Relaxed structures: W4MoS10

One point defect at a time was put into W4MoS10: S vacancy (site 6 of 10); S vacancy (site 8 of 10); W vacancy (site 4 of 4). The perfect cell has 45 atoms. Its lattice was held, and the atoms relaxed.

A neutral S vacancy (site 6 of 10) in W4MoS10 (R3m), 45-atom cell, relaxed in r2SCAN+D3(BJ):
44
Lattice="0 -5.49 0 4.7545 -2.745 0 -1.5848 0.915 30.9271" pbc="T T T"
S 0 -3.659 1.498
S 3.168 -3.66 1.498
S 1.585 -0.915 1.498
S 1.585 -4.575 4.59
S 0 -1.83 4.59
S 3.169 -1.83 4.59
W 0 -3.66 6.15
W 3.169 -3.66 6.15
W 1.585 -0.915 6.15
S 1.585 -4.575 7.71
S 0 -1.83 7.71
S 3.169 -1.83 7.71
S 3.17 -5.49 10.799
S 1.585 -2.745 10.799
S 0 0 10.799
W 1.585 -4.575 12.359
W 0 -1.83 12.359
W 3.17 -1.83 12.359
S 3.17 -5.49 13.919
S 1.585 -2.745 13.919
S 0 0 13.919
S 0 -3.66 17.009
S 3.17 -3.66 17.009
S 1.585 -0.915 17.009
W 3.17 -5.49 18.569
W 1.585 -2.745 18.569
W 0 0 18.569
S 0 -3.661 20.129
S 3.17 -3.659 20.129
S 1.586 -0.916 20.129
S 1.585 -4.575 23.212
S 0 -1.83 23.212
S 3.17 -1.83 23.281
Mo 0.005 -3.657 24.773
Mo 3.17 -3.666 24.773
Mo 1.58 -0.912 24.773
S 1.585 -4.575 26.325
S 0 -1.83 26.325
S 3.169 -5.493 29.305
S 1.587 -2.743 29.305
S -0.003 0.002 29.305
W 1.584 -4.575 30.864
W 0 -1.83 30.864
W 3.169 -1.83 30.868

A neutral S vacancy (site 6 of 10) in W4MoS10 (R3m), 45-atom cell, relaxed in rVV10:
44
Lattice="0 -5.5714 0 4.825 -2.7857 0 -1.6083 0.9286 31.0426" pbc="T T T"
S -0.001 -3.713 1.519
S 3.215 -3.714 1.519
S 1.608 -0.929 1.519
S 1.608 -4.643 4.588
S 0 -1.857 4.588
S 3.216 -1.857 4.588
W 0 -3.714 6.172
W 3.216 -3.714 6.172
W 1.608 -0.928 6.172
S 1.608 -4.643 7.756
S 0 -1.857 7.756
S 3.216 -1.857 7.756
S 3.217 -5.572 10.824
S 1.609 -2.786 10.824
S 0 0 10.824
W 1.609 -4.643 12.408
W 0 -1.857 12.408
W 3.217 -1.857 12.408
S 3.217 -5.572 13.991
S 1.609 -2.786 13.991
S 0 0 13.991
S 0.001 -3.715 17.058
S 3.217 -3.715 17.058
S 1.609 -0.929 17.058
W 3.217 -5.572 18.642
W 1.609 -2.786 18.642
W 0.001 -0.001 18.642
S 0 -3.715 20.225
S 3.217 -3.714 20.225
S 1.61 -0.93 20.225
S 1.608 -4.643 23.278
S 0 -1.857 23.278
S 3.217 -1.857 23.355
Mo 0.01 -3.709 24.865
Mo 3.217 -3.725 24.865
Mo 1.599 -0.923 24.865
S 1.608 -4.643 26.44
S 0 -1.857 26.44
S 3.216 -5.574 29.394
S 1.61 -2.784 29.394
S -0.004 0.002 29.394
W 1.608 -4.642 30.977
W -0.001 -1.857 30.977
W 3.216 -1.857 30.981

A neutral S vacancy (site 6 of 10) in W4MoS10 (R3m), 45-atom cell, relaxed in r2SCAN+D3(BJ)-ATM:
44
Lattice="0 -5.4984 0 4.7617 -2.7492 0 -1.5872 0.9164 31.2668" pbc="T T T"
S 0 -3.665 1.498
S 3.174 -3.666 1.498
S 1.588 -0.917 1.498
S 1.587 -4.582 4.658
S 0 -1.833 4.658
S 3.174 -1.833 4.658
W 0 -3.666 6.217
W 3.174 -3.666 6.217
W 1.587 -0.916 6.217
S 1.587 -4.582 7.776
S 0 -1.833 7.776
S 3.174 -1.833 7.776
S 3.175 -5.498 10.934
S 1.587 -2.749 10.934
S 0 0 10.934
W 1.587 -4.582 12.494
W 0 -1.833 12.494
W 3.175 -1.833 12.494
S 3.175 -5.498 14.053
S 1.587 -2.749 14.053
S 0 0 14.053
S 0 -3.666 17.213
S 3.175 -3.666 17.213
S 1.587 -0.916 17.213
W 3.175 -5.498 18.772
W 1.587 -2.749 18.772
W 0 0 18.772
S -0.001 -3.666 20.332
S 3.175 -3.665 20.332
S 1.588 -0.917 20.332
S 1.587 -4.582 23.482
S 0 -1.833 23.482
S 3.174 -1.833 23.554
Mo 0.007 -3.662 25.044
Mo 3.174 -3.673 25.044
Mo 1.581 -0.913 25.044
S 1.587 -4.582 26.597
S 0 -1.833 26.597
S 3.174 -5.501 29.646
S 1.589 -2.748 29.646
S -0.002 0.001 29.646
W 1.587 -4.582 31.205
W 0 -1.833 31.205
W 3.174 -1.833 31.208

A neutral S vacancy (site 8 of 10) in W4MoS10 (R3m), 45-atom cell, relaxed in r2SCAN+D3(BJ):
44
Lattice="0 -5.49 0 4.7545 -2.745 0 -1.5848 0.915 30.9271" pbc="T T T"
W 3.17 -5.459 0.017
W 1.612 -2.761 0.017
W 4.728 -2.761 0.017
S 0 -3.66 1.57
S 1.585 -0.915 1.57
S 1.588 -4.573 4.568
S -0.004 -1.828 4.568
S 3.169 -1.834 4.568
W 0 -3.66 6.126
W 3.169 -3.66 6.131
W 1.584 -0.915 6.126
S 3.169 -7.318 7.688
S 1.583 -4.575 7.688
S 0.001 -1.83 7.688
S 3.17 -5.49 10.782
S 1.585 -2.745 10.782
S 0 0 10.782
W 1.585 -4.575 12.342
W 0 -1.83 12.342
W 3.17 -1.83 12.342
S 3.17 -5.49 13.902
S 1.585 -2.745 13.902
S 0 0 13.902
S 0 -3.66 16.997
S 3.17 -3.66 16.997
S 1.585 -0.915 16.997
W 3.17 -5.49 18.557
W 1.585 -2.745 18.557
W 0 0 18.557
S 0 -3.66 20.117
S 3.17 -3.66 20.117
S 1.585 -0.915 20.117
S 1.585 -4.575 23.195
S 0 -1.83 23.195
S 3.17 -1.83 23.195
Mo 0 -3.66 24.749
Mo 3.17 -3.66 24.749
Mo 1.585 -0.915 24.749
S 1.585 -4.575 26.302
S 0 -1.83 26.302
S 3.17 -1.83 26.302
S 3.17 -5.49 29.393
S 1.585 -2.745 29.395
S 0 0 29.393

A neutral S vacancy (site 8 of 10) in W4MoS10 (R3m), 45-atom cell, relaxed in rVV10:
44
Lattice="0 -5.5714 0 4.825 -2.7857 0 -1.6083 0.9286 31.0426" pbc="T T T"
W 3.217 -5.54 0.022
W 1.635 -2.801 0.022
W 4.798 -2.801 0.022
S 0 -3.714 1.597
S 1.608 -0.929 1.597
S 1.611 -4.64 4.565
S -0.004 -1.855 4.565
S 3.216 -1.861 4.565
W -0.001 -3.714 6.147
W 1.608 -0.928 6.147
W 3.216 -3.714 6.153
S 3.216 -7.427 7.732
S 1.606 -4.643 7.732
S 0.001 -1.858 7.732
S 3.217 -5.571 10.804
S 1.608 -2.786 10.804
S 0 0 10.804
W 1.608 -4.643 12.388
W 0 -1.857 12.388
W 3.217 -1.857 12.388
S 3.217 -5.571 13.971
S 1.608 -2.786 13.971
S 0 0 13.971
S 0 -3.715 17.042
S 3.217 -3.715 17.042
S 1.609 -0.929 17.042
W 3.217 -5.572 18.626
W 1.609 -2.786 18.626
W 0 0 18.626
S 0 -3.715 20.209
S 3.217 -3.715 20.209
S 1.609 -0.929 20.209
S 1.609 -4.643 23.266
S 0 -1.857 23.266
S 3.217 -1.857 23.266
Mo 0 -3.714 24.843
Mo 3.217 -3.714 24.843
Mo 1.609 -0.929 24.843
S 1.609 -4.643 26.418
S 0 -1.857 26.418
S 3.217 -1.857 26.418
S 3.217 -5.571 29.489
S 1.608 -2.786 29.49
S 0 0 29.489

A neutral S vacancy (site 8 of 10) in W4MoS10 (R3m), 45-atom cell, relaxed in r2SCAN+D3(BJ)-ATM:
44
Lattice="0 -5.4984 0 4.7617 -2.7492 0 -1.5872 0.9164 31.2668" pbc="T T T"
W 3.174 -5.468 0.018
W 1.613 -2.764 0.018
W 4.736 -2.764 0.018
S 0 -3.666 1.571
S 1.587 -0.916 1.571
S 1.59 -4.58 4.636
S -0.003 -1.831 4.636
S 3.174 -1.836 4.636
W 0 -3.665 6.194
W 3.174 -3.665 6.199
W 1.587 -0.916 6.194
S 3.174 -7.33 7.755
S 1.586 -4.582 7.755
S 0.001 -1.833 7.755
S 3.174 -5.498 10.918
S 1.587 -2.749 10.918
S 0 0 10.918
W 1.587 -4.582 12.478
W 0 -1.833 12.478
W 3.174 -1.833 12.478
S 3.174 -5.498 14.037
S 1.587 -2.749 14.037
S 0 0 14.037
S 0 -3.666 17.198
S 3.175 -3.666 17.198
S 1.587 -0.917 17.198
W 3.175 -5.498 18.758
W 1.587 -2.749 18.758
W 0 0 18.758
S 0 -3.666 20.317
S 3.175 -3.666 20.317
S 1.587 -0.917 20.317
S 1.587 -4.582 23.467
S 0 -1.833 23.467
S 3.175 -1.833 23.467
Mo 0 -3.666 25.021
Mo 3.175 -3.666 25.021
Mo 1.587 -0.916 25.021
S 1.587 -4.582 26.574
S 0 -1.833 26.574
S 3.175 -1.833 26.574
S 3.174 -5.498 29.734
S 1.587 -2.749 29.738
S 0 0 29.734

A neutral W vacancy (site 4 of 4) in W4MoS10 (R3m), 45-atom cell, relaxed in r2SCAN+D3(BJ):
44
Lattice="0 -5.49 0 4.7545 -2.745 0 -1.585 0.9148 30.9271" pbc="T T T"
S 1.581 -6.401 1.535
S -0.004 -3.656 1.535
S 3.166 -3.656 1.535
S 3.167 -7.317 4.631
S 1.582 -4.572 4.632
S -0.003 -1.827 4.629
W 1.582 -6.403 6.192
W -0.003 -3.657 6.192
W 3.168 -3.657 6.192
S -0.003 -1.827 7.746
S 3.167 -7.317 7.752
S 1.582 -4.572 7.754
S 3.243 -5.437 10.874
S 1.509 -2.704 10.873
S 0.008 -0.082 10.874
W 1.587 -4.571 12.078
W 0.002 -1.826 12.707
S 0.076 -5.447 13.907
S 3.101 -5.442 13.906
S 1.584 -2.824 13.906
S 1.586 -6.402 16.954
S 0 -3.654 16.954
S 3.173 -3.654 16.953
W 0.002 -5.484 18.514
W 3.17 -5.485 18.514
W 1.586 -2.741 18.514
S 1.586 -6.4 20.074
S 0.001 -3.654 20.074
S 3.172 -3.655 20.074
S 3.167 -7.315 23.157
S 1.582 -4.57 23.157
S -0.002 -1.825 23.157
Mo 1.582 -6.4 24.711
Mo -0.002 -3.655 24.711
Mo 3.167 -3.655 24.711
S 3.167 -7.315 26.265
S 1.582 -4.57 26.265
S -0.002 -1.825 26.265
S -0.004 -5.486 29.342
S 3.166 -5.486 29.342
S 1.581 -2.741 29.342
W 3.166 -7.316 30.902
W 1.581 -4.571 30.902
W -0.004 -1.826 30.902

A neutral W vacancy (site 4 of 4) in W4MoS10 (R3m), 45-atom cell, relaxed in rVV10:
44
Lattice="0 -5.5714 0 4.825 -2.7857 0 -1.6085 0.9283 31.0426" pbc="T T T"
S 1.602 -6.496 1.562
S -0.006 -3.71 1.562
S 3.211 -3.71 1.562
S 1.605 -4.641 4.631
S -0.003 -1.855 4.628
S 3.214 -1.855 4.63
W -0.004 -3.712 6.214
W 3.215 -3.712 6.214
W 1.605 -0.928 6.214
S 1.605 -4.641 7.799
S -0.003 -1.855 7.792
S 3.214 -1.855 7.799
S 3.293 -5.524 10.893
S 1.539 -2.74 10.893
S 0.005 -0.079 10.893
W 1.613 -4.638 12.105
W 0.004 -1.853 12.763
S 0.074 -5.525 13.968
S 3.15 -5.529 13.968
S 1.614 -2.863 13.968
S 1.611 -6.496 17
S 0.002 -3.707 17
S 3.222 -3.708 17
W 0.004 -5.565 18.583
W 3.219 -5.565 18.583
W 1.612 -2.781 18.583
S 1.611 -6.495 20.167
S 0.003 -3.708 20.167
S 3.221 -3.708 20.167
S 3.213 -7.423 23.229
S 1.604 -4.637 23.229
S -0.004 -1.851 23.229
Mo 1.604 -6.494 24.805
Mo -0.004 -3.708 24.805
Mo 3.213 -3.708 24.805
S 3.213 -7.423 26.38
S 1.604 -4.637 26.38
S -0.004 -1.851 26.38
S -0.006 -5.568 29.437
S 3.211 -5.568 29.437
S 1.602 -2.782 29.437
W 3.211 -7.425 31.021
W 1.602 -4.639 31.021
W -0.006 -1.853 31.021

A neutral W vacancy (site 4 of 4) in W4MoS10 (R3m), 45-atom cell, relaxed in r2SCAN+D3(BJ)-ATM:
44
Lattice="0 -5.4984 0 4.7617 -2.7492 0 -1.5874 0.9162 31.2668" pbc="T T T"
S 1.583 -6.411 1.539
S -0.004 -3.662 1.539
S 3.171 -3.662 1.539
S 3.172 -7.328 4.707
S 1.585 -4.579 4.708
S -0.003 -1.83 4.706
W 1.585 -6.412 6.267
W -0.003 -3.662 6.267
W 3.172 -3.663 6.267
S 3.172 -7.328 7.827
S 1.585 -4.579 7.829
S -0.003 -1.83 7.822
S 3.249 -5.444 11.011
S 1.508 -2.708 11.01
S 0.01 -0.084 11.01
W 1.589 -4.578 12.212
W 0.002 -1.828 12.845
S 0.08 -5.456 14.043
S 3.104 -5.445 14.044
S 1.583 -2.831 14.043
S 1.588 -6.411 17.147
S 0 -3.659 17.147
S 3.177 -3.66 17.147
W 0.002 -5.493 18.706
W 3.175 -5.493 18.706
W 1.589 -2.745 18.706
S 1.588 -6.41 20.266
S 0.001 -3.66 20.266
S 3.176 -3.66 20.266
S 3.172 -7.326 23.427
S 1.585 -4.577 23.427
S -0.002 -1.828 23.427
Mo 1.585 -6.41 24.98
Mo -0.002 -3.661 24.98
Mo 3.172 -3.661 24.98
S 3.172 -7.326 26.533
S 1.585 -4.577 26.533
S -0.002 -1.828 26.533
S -0.004 -5.495 29.686
S 3.17 -5.495 29.686
S 1.583 -2.745 29.686
W 3.17 -7.327 31.246
W 1.583 -4.578 31.246
W -0.004 -1.829 31.246
